Relaxed structures: Cs4RbCuO2Se

In Cs4RbCuO2Se, one Rb atom in 4 was replaced by K or Ba. All runs used one cell of 36 atoms, in which the atoms and the lattice relaxed.

K substituting for Rb in Cs4RbCuO2Se (P4/mmm), 1 in 4, relaxed in r2SCAN:
{"group": "I4/mmm", "cell": {"a": 11.818, "c": 18.037}, "sites": [["Cs", "16n", 0, 0.2497, 0.3678], ["Cs", "16n", 0, 0.2499, 0.129], ["Cu", "4d", 0, 0.5, 0.25], ["Cu", "4e", 0, 0, 0.2452], ["K", "2a", 0, 0, 0], ["O", "4e", 0, 0, 0.1456], ["O", "4e", 0, 0, 0.3442], ["O", "8g", 0, 0.5, 0.1511], ["Rb", "2b", 0, 0, 0.5], ["Rb", "4c", 0, 0.5, 0], ["Se", "8h", 0.248, 0.248, 0.5]]}

K substituting for Rb in Cs4RbCuO2Se (P4/mmm), 1 in 4, relaxed in PBEsol:
{"group": "I4/mmm", "cell": {"a": 11.66, "c": 17.871}, "sites": [["Cs", "16n", 0, 0.2498, 0.3686], ["Cs", "16n", 0, 0.2499, 0.1287], ["Cu", "4d", 0, 0.5, 0.25], ["Cu", "4e", 0, 0, 0.2454], ["K", "2a", 0, 0, 0], ["O", "4e", 0, 0, 0.1451], ["O", "4e", 0, 0, 0.3451], ["O", "8g", 0, 0.5, 0.1504], ["Rb", "2b", 0, 0, 0.5], ["Rb", "4c", 0, 0.5, 0], ["Se", "8h", 0.2481, 0.2481, 0.5]]}

Ba substituting for Rb in Cs4RbCuO2Se (P4/mmm), 1 in 4, spin-polarized, relaxed in r2SCAN:
36
Lattice="0 11.8967 -0.0457 -11.8733 0 0 5.9366 -5.9831 8.997" pbc="T T T"
Rb -5.573 0.003 0.009
Ba -0.711 0.003 0.009
Rb -11.606 5.952 -0.014
Rb -6.229 5.952 -0.014
Se -8.809 8.653 0.033
Se -2.848 9.307 0.029
Cs -8.889 0.002 2.141
Cs -2.983 5.741 2.271
Cs -5.837 8.921 2.344
O -0.063 -0.004 2.436
Cs -6.057 2.977 2.439
Cs 0.189 3.022 2.411
Cs 0.048 8.87 2.366
Cs -8.894 5.955 2.474
O -6.027 -0.024 2.713
Cs -3.105 0.218 2.746
O -0.076 5.96 2.68
O -5.914 5.972 2.922
Cu 0.028 -0.031 4.262
Cu -6.062 -0.041 4.502
Cu -0.125 5.96 4.467
Cu -5.909 5.951 4.707
O 0.022 -0.052 6.047
Cs 2.832 5.701 6.223
O -6.013 -0.04 6.288
O -0.09 5.944 6.256
Cs -2.958 -0.035 6.495
Cs -0.121 2.943 6.53
O -6 5.924 6.533
Cs -5.888 -2.95 6.603
Cs 0.1 -3.001 6.625
Cs -5.748 2.898 6.558
Cs 2.954 0.179 6.698
Cs -2.953 5.918 6.828
Se 3.089 -3.387 8.94
Se -2.873 -2.733 8.936

Ba substituting for Rb in Cs4RbCuO2Se (P4/mmm), 1 in 4, spin-polarized, relaxed in PBEsol:
36
Lattice="0 11.7372 -0.0538 -11.7159 0 0 5.858 -5.9094 8.912" pbc="T T T"
Rb -5.469 0.003 0.009
Ba -0.724 0.003 0.009
Rb -11.415 5.872 -0.018
Rb -6.159 5.872 -0.018
Se -8.695 8.519 0.013
Se -2.821 9.197 0.002
Cs -8.775 -0.006 2.103
Cs -2.939 5.65 2.226
Cs -5.764 8.802 2.297
Cs 0.041 8.754 2.325
O -0.067 -0.004 2.402
Cs -5.979 2.932 2.394
Cs 0.192 2.975 2.373
Cs -8.774 5.882 2.446
O -0.076 5.877 2.636
O -5.952 -0.024 2.671
Cs -3.059 0.204 2.723
O -5.83 5.89 2.874
Cu 0.032 -0.028 4.222
Cu -0.125 5.871 4.419
Cu -5.983 -0.037 4.457
Cu -5.826 5.862 4.654
O 0.028 -0.055 6.001
O -5.934 -0.043 6.239
Cs 2.799 5.631 6.152
O -0.094 5.858 6.205
Cs -2.916 -0.048 6.429
Cs -5.666 2.859 6.503
Cs -0.121 2.902 6.481
O -5.925 5.838 6.474
Cs 0.094 -2.968 6.578
Cs -5.817 -2.92 6.55
Cs 2.919 0.185 6.649
Cs -2.917 5.84 6.773
Se 3.037 -3.363 8.873
Se -2.837 -2.685 8.862
